Relaxed structures: CrNiN2

Films of CrNiN2 with (110) faces were cut to different thicknesses. Each has the bulk's composition, and bare surfaces. The in-plane lattice was held at the bulk's, and all atoms relaxed.

The (110) surface of CrNiN2 (I-42d), 4.5 Å film, spin-polarized, relaxed in PBEsol:
12
Lattice="5.2495 -0.0003 0 -1.7591 4.946 0 0 0 16.1591" pbc="T T F"
N 1.913 4.378 6.463
N -0.001 1.833 6.597
Cr 5.176 0.078 6.756
Ni 1.605 2.65 6.839
N 2.709 1.829 8.094
Cr -0.819 2.431 8.08
N -0.829 4.254 8.065
Ni 0.986 4.861 8.08
Ni 5.036 0.072 9.32
Cr 1.647 2.516 9.403
N 0.017 1.86 9.562
N 1.751 4.149 9.696

The (110) surface of CrNiN2 (I-42d), 6.1 Å film, spin-polarized, relaxed in PBEsol:
16
Lattice="5.2495 -0.0003 0 -1.7591 4.946 0 0 0 17.6725" pbc="T T F"
N -0.088 1.85 6.548
N 1.974 4.273 6.493
Ni 1.545 2.572 6.863
Cr 5.083 0.144 7.004
Cr 4.316 2.432 8.015
N -0.744 4.217 8.038
Ni 1.011 4.922 8.051
N 2.611 1.845 8.19
N -0.014 1.845 9.482
N 1.881 4.217 9.634
Ni -1.614 4.922 9.621
Cr 1.691 2.433 9.658
Cr 2.458 0.144 10.668
Ni 4.169 2.571 10.81
N 2.537 1.85 11.125
N -0.651 4.273 11.18

The (110) surface of CrNiN2 (I-42d), 7.6 Å film, spin-polarized, relaxed in PBEsol:
20
Lattice="5.2495 -0.0003 0 -1.7591 4.946 0 0 0 19.1859" pbc="T T F"
N 2.061 4.371 6.441
N -0.01 1.959 6.602
Ni 1.625 2.688 6.874
Cr 5.152 0.239 7.003
Ni 2.829 0.019 7.976
Cr -0.878 2.521 8.057
N -0.708 4.322 8.075
N 2.681 1.885 8.175
N 0.024 1.912 9.509
Ni 5.234 0.011 9.593
Cr 1.717 2.493 9.593
N 1.697 4.282 9.677
N 2.612 1.788 11.011
N -0.819 4.164 11.11
Cr 0.821 4.929 11.129
Ni 4.42 2.274 11.21
Cr 4.992 0.011 12.183
Ni 1.502 2.514 12.312
N 1.641 4.299 12.584
N 0.062 1.539 12.744

The (110) surface of CrNiN2 (I-42d), 9.1 Å film, spin-polarized, relaxed in PBEsol:
24
Lattice="5.2495 -0.0003 0 -1.7591 4.946 0 0 0 20.6993" pbc="T T F"
N 1.985 4.322 6.43
N -0.04 1.894 6.614
Ni 1.59 2.632 6.877
Cr 5.105 0.166 6.954
N -0.759 4.237 8.025
Ni 1.016 4.909 7.996
Cr 4.341 2.436 8.083
N 2.632 1.836 8.184
Ni 3.454 4.912 9.512
N -0.025 1.876 9.56
Cr 1.698 2.422 9.614
N 1.685 4.215 9.664
N 2.565 1.742 11.036
N -0.904 4.349 11.14
Cr 0.818 4.895 11.085
Ni 4.334 2.439 11.188
N 1.753 4.309 12.516
Cr 3.461 4.909 12.617
N 0.121 1.764 12.674
Ni 1.895 2.436 12.704
Cr 4.225 2.639 13.745
Ni 2.469 0.159 13.822
N -0.92 4.367 14.085
N 2.864 1.849 14.269
